Monoclinic In2Ga2SiO8 from first principles

The starting structure is that of Ga4SiO8 (C2/m), with half of the Ga replaced by In in one ordered arrangement.

How was it computed?
VASP relaxed the cell in PBEsol, with PBE PAW potentials (O, Si, Ga_d, In_d), a 520 eV cutoff, Gaussian smearing of 0.02 eV. That geometry also served for the hybrid PBE0@PBE (GPAW). A copy was also relaxed with the machine-learned potential MACE-MPA-0.

Computing times, on virtual CPUs of a shared server
Method | k-points | One run
PBEsol (VASP) | 8×8×8 | not given
PBE0@PBE (GPAW) | 4×4×4 | 22 min on 8 CPUs
MACE-MPA-0 | n/a | under 1 s on 1 CPU
One run is the wall time to compute the 13-atom cell from scratch, at fixed geometry with those k-points, plus any analysis of its bands, orbitals and charges, which differs between methods.

A machine-learned potential finds that this structure, once disturbed, distorts and gains at least 73 meV per atom.

Where are the atoms?
Monoclinic, C2/m (No. 12), with a = 12.976 Å, b = 3.093 Å, c = 9.657 Å, β = 125.9°
O 4i (0.1008, 0, 0.706), 4i (0.1504, 0, 0.184), 4i (0.3579, 0, 0.542), 4i (0.4581, 0, 0.079)
Si 2a (0, 0, 0)
Ga 4i (0.4679, 0, 0.276)
In 4i (0.2395, 0, 0.650)

In has 6 O at 2.08 to 2.31 Å; Ga has 4 O at 1.84 to 1.88 Å; Si has 6 O at 1.70 to 1.94 Å.

What is known of its stability?
At 0 K, MACE-MPA-0 finds it unstable, with imaginary vibration at the zone centre (down to 142i cm⁻¹).

What does the calculation predict?
Property | Method and value
Band gap (eV) | PBEsol gives 1.75, PBE0@PBE gives 4.30
Formation energy (eV/atom) | PBEsol gives −1.983, MACE-MPA-0 gives −2.033
Volume per atom (Å³) | PBEsol gives 12.08, MACE-MPA-0 gives 12.46
Bulk modulus (GPa) | MACE-MPA-0 gives 143
Harmonic-mean electron mass (m_e) | PBEsol gives 0.262

In PBEsol the valence edge is mainly O p.